Relaxed structures: CrTi2ZrN4

In CrTi2ZrN4, one N atom in 16 (next to 3 Cr and 3 Ti) was replaced by C, O or P. All runs used one cell of 32 atoms, in which the atoms and the lattice relaxed.

C substituting for N (next to 3 Cr and 3 Ti) in CrTi2ZrN4 (R3m), 1 in 16, spin-polarized, relaxed in PBEsol:
{"group": "R3m", "cell": {"a": 6.096, "c": 28.985}, "sites": [["C", "3a", 0, 0, 0.627], ["Cr", "3a", 0, 0, 0.9972], ["Cr", "9b", 0.0003, 0.5002, 0.9958], ["N", "3a", 0, 0, 0.1286], ["N", "3a", 0, 0, 0.3692], ["N", "3a", 0, 0, 0.8774], ["N", "9b", 0.0002, 0.5001, 0.6261], ["N", "9b", 0.0008, 0.5004, 0.8776], ["N", "9b", 0.1669, 0.3337, 0.4619], ["N", "9b", 0.1671, 0.3343, 0.7012], ["Ti", "3a", 0, 0, 0.2527], ["Ti", "3a", 0, 0, 0.5024], ["Ti", "9b", 0.0033, 0.5017, 0.2529], ["Ti", "9b", 0.1668, 0.3336, 0.8357], ["Zr", "3a", 0, 0, 0.7478], ["Zr", "9b", 0.1667, 0.3334, 0.0813]]}

C substituting for N (next to 3 Cr and 3 Ti) in CrTi2ZrN4 (R3m), 1 in 16, spin-polarized, relaxed in r2SCAN:
{"group": "R3m", "cell": {"a": 6.139, "c": 29.469}, "sites": [["C", "3a", 0, 0, 0.8742], ["Cr", "3a", 0, 0, 0.5029], ["Cr", "9b", 0.1668, 0.3336, 0.8371], ["N", "3a", 0, 0, 0.1294], ["N", "3a", 0, 0, 0.3712], ["N", "3a", 0, 0, 0.6231], ["N", "9b", 0.0003, 0.5001, 0.3712], ["N", "9b", 0.0013, 0.5007, 0.1307], ["N", "9b", 0.1667, 0.3334, 0.2081], ["N", "9b", 0.1669, 0.3338, 0.9562], ["Ti", "3a", 0, 0, 0.2493], ["Ti", "3a", 0, 0, 0.9976], ["Ti", "9b", 0.0003, 0.5002, 0.9977], ["Ti", "9b", 0.1688, 0.3376, 0.5819], ["Zr", "3a", 0, 0, 0.751], ["Zr", "9b", 0, 0.5, 0.7509]]}

O substituting for N (next to 3 Cr and 3 Ti) in CrTi2ZrN4 (R3m), 1 in 16, spin-polarized, relaxed in PBEsol:
{"group": "R3m", "cell": {"a": 6.089, "c": 29.001}, "sites": [["Cr", "3a", 0, 0, 0.4977], ["Cr", "9b", 0.0092, 0.5046, 0.5006], ["N", "3a", 0, 0, 0.3771], ["N", "3a", 0, 0, 0.6286], ["N", "3a", 0, 0, 0.8667], ["N", "9b", 0.0009, 0.5005, 0.6283], ["N", "9b", 0.0012, 0.5006, 0.8666], ["N", "9b", 0.167, 0.3341, 0.459], ["N", "9b", 0.167, 0.3341, 0.7113], ["O", "3a", 0, 0, 0.1241], ["Ti", "3a", 0, 0, 0.0031], ["Ti", "3a", 0, 0, 0.7523], ["Ti", "9b", 0.0029, 0.5015, 0.0034], ["Ti", "9b", 0.1732, 0.3464, 0.084], ["Zr", "3a", 0, 0, 0.2477], ["Zr", "9b", 0.0004, 0.5002, 0.2477]]}

O substituting for N (next to 3 Cr and 3 Ti) in CrTi2ZrN4 (R3m), 1 in 16, spin-polarized, relaxed in r2SCAN:
{"group": "R3m", "cell": {"a": 6.128, "c": 29.529}, "sites": [["Cr", "3a", 0, 0, 0.0027], ["Cr", "9b", 0.1698, 0.3396, 0.3347], ["N", "3a", 0, 0, 0.1235], ["N", "3a", 0, 0, 0.6324], ["N", "3a", 0, 0, 0.8709], ["N", "9b", 0.0005, 0.5003, 0.3747], ["N", "9b", 0.0013, 0.5006, 0.1222], ["N", "9b", 0.1671, 0.3343, 0.2045], ["N", "9b", 0.1672, 0.3343, 0.965], ["O", "3a", 0, 0, 0.3751], ["Ti", "3a", 0, 0, 0.4975], ["Ti", "3a", 0, 0, 0.7494], ["Ti", "9b", 0.015, 0.5075, 0.7507], ["Ti", "9b", 0.1689, 0.3378, 0.8303], ["Zr", "3a", 0, 0, 0.2505], ["Zr", "9b", 0.0003, 0.5001, 0.2506]]}

P substituting for N (next to 3 Cr and 3 Ti) in CrTi2ZrN4 (R3m), 1 in 16, spin-polarized, relaxed in PBEsol:
{"group": "R3m", "cell": {"a": 6.137, "c": 29.317}, "sites": [["Cr", "3a", 0, 0, 0.4974], ["Cr", "9b", 0.0617, 0.5309, 0.4965], ["N", "3a", 0, 0, 0.3758], ["N", "3a", 0, 0, 0.6287], ["N", "3a", 0, 0, 0.8737], ["N", "9b", 0.0007, 0.5003, 0.377], ["N", "9b", 0.005, 0.5025, 0.1255], ["N", "9b", 0.1677, 0.3354, 0.9615], ["N", "9b", 0.1709, 0.3418, 0.2023], ["P", "3a", 0, 0, 0.1348], ["Ti", "3a", 0, 0, 0.0008], ["Ti", "3a", 0, 0, 0.7539], ["Ti", "9b", 0.0019, 0.501, 0.0021], ["Ti", "9b", 0.1726, 0.3452, 0.0811], ["Zr", "3a", 0, 0, 0.2465], ["Zr", "9b", 0.0025, 0.5012, 0.2501]]}

P substituting for N (next to 3 Cr and 3 Ti) in CrTi2ZrN4 (R3m), 1 in 16, spin-polarized, relaxed in r2SCAN (doubtful):
{"group": "R3m", "cell": {"a": 6.214, "c": 29.75}, "sites": [["Cr", "3a", 0, 0, 0.003], ["Cr", "9b", 0.1771, 0.3543, 0.3336], ["N", "3a", 0, 0, 0.1257], ["N", "3a", 0, 0, 0.6268], ["N", "3a", 0, 0, 0.8715], ["N", "9b", 0.0014, 0.5007, 0.3745], ["N", "9b", 0.0054, 0.5027, 0.6291], ["N", "9b", 0.1668, 0.3336, 0.2052], ["N", "9b", 0.1684, 0.3369, 0.4572], ["P", "3a", 0, 0, 0.3728], ["Ti", "3a", 0, 0, 0.498], ["Ti", "3a", 0, 0, 0.7501], ["Ti", "9b", 0.0211, 0.5105, 0.7531], ["Ti", "9b", 0.1691, 0.3382, 0.8309], ["Zr", "3a", 0, 0, 0.2507], ["Zr", "9b", 0.0002, 0.5001, 0.2501]]}
